Crystal record: NbZrGe2As2 (P4mm)

NbZrGe2As2 was built from HfZrGe2As2 (P4mm) by replacing Hf by Nb.

How was it computed?
Structure relaxed by PBEsol in our DFT code. Relaxed separately: the hybrid HSE06 (our DFT code), the machine-learned potential MACE-MPA-0 and r2SCAN (our DFT code).

Computing times, on virtual CPUs of a shared AMD EPYC server
Method | k-points | One run
PBEsol (our DFT code) | 10×10×4 | 40 s on 1 CPU
r2SCAN (our DFT code) | 10×10×4 | 32 s on 1 CPU
OFR2 (VASP) | 10×10×4 | not given
HSE06 (our DFT code) | 8×8×3 | 77 s on 2 CPUs
MACE-MPA-0 | n/a | under 1 s on 1 CPU
PBEsol+DMFT (w2dynamics) | 12×12×6 | not given
One run is the wall time to compute the 6-atom cell from scratch, at fixed geometry with those k-points, plus any analysis of its bands, orbitals and charges, which differs between methods. DMFT's k-points and times are for primitive cells, which can have fewer atoms, and one run covers its bands and all the iterations of its loop.

HSE06 tends to make a metal's bands too wide and its moments too large, so a GGA is often nearer to measurement. The density of states is a broadened average over interpolated bands, and can be 20% or more from the value at the Fermi level itself.

Where are the atoms?
The crystal is tetragonal (P4mm). Its primitive cell in POSCAR format:
NbZrGe2As2
1.0
3.5967 0 0
0 3.5967 0
0 0 8.1034
Ge As Zr Nb
2 2 1 1
Direct
0.5 0 0.7369
0 0.5 0.7369
0 0 0.3341
0.5 0.5 0.1168
0.5 0.5 0.464
0 0 0.9931

What does the calculation predict?
Property | PBEsol | HSE06 | MACE-MPA-0 | r2SCAN
Formation energy (eV/atom) | −0.681 | −0.708 | −0.596 | −0.670
Volume per atom (Å³) | 17.47 | 17.67 | 17.82 | 17.94
Bulk modulus (GPa) | 137 | 138 | 142 | 132
Density of states at E_F (states/eV per atom) | 0.25 | 0.21 | n/a | 0.24
Shear modulus (GPa) | 90 | 57 | 78 | 82
Debye temperature from elasticity (K) | 438 | 353 | 411 | 421
Highest phonon at Γ (cm⁻¹) | 263 | 271 | 250 | 259

It has no band gap in PBEsol. It has none in HSE06 either. Dynamical mean-field theory (PBEsol+DMFT in w2dynamics; U = 3 eV and J = 0.48 eV on Nb d; a static U of 2 eV on As p) describes the paramagnet at 600 K. Such results depend on U and J, and some true Mott insulators stay metals. The paramagnet is a Fermi liquid. It has a mass enhancement of 1.0 and no large unscreened d moment.

What is known of its stability?
At 0 K, PBEsol finds no imaginary vibration at the zone centre.